Relaxed structures: InAlO3

One point defect at a time was put into InAlO3: In-on-Al antisite; In vacancy. The perfect cell has 40 atoms. Its lattice was held, and the atoms relaxed.

A neutral In-on-Al antisite in InAlO3 (R32), 40-atom cell, relaxed in PBEsol (VASP):
{"group": "R3", "cell": {"a": 10.384, "c": 13.612}, "sites": [["Al", "3a", 0, 0, 0.1056], ["Al", "9b", 0.0057, 0.5021, 0.1013], ["Al", "9b", 0.1671, 0.8329, 0.2295], ["In", "3a", 0, 0, 0.3912], ["In", "3a", 0, 0, 0.6058], ["In", "3a", 0, 0, 0.8857], ["In", "9b", 0.1669, 0.3352, 0.7242], ["In", "9b", 0.1693, 0.8306, 0.9409], ["O", "9b", 0.0019, 0.6634, 0.1688], ["O", "9b", 0.0029, 0.1655, 0.1686], ["O", "9b", 0.008, 0.8638, 0.0076], ["O", "9b", 0.0323, 0.3337, 0.331], ["O", "9b", 0.0337, 0.8346, 0.3335], ["O", "9b", 0.1467, 0.4789, 0.4976], ["O", "9b", 0.1679, 0.0036, 0.4983], ["O", "9b", 0.1685, 0.6982, 0.3357]]}
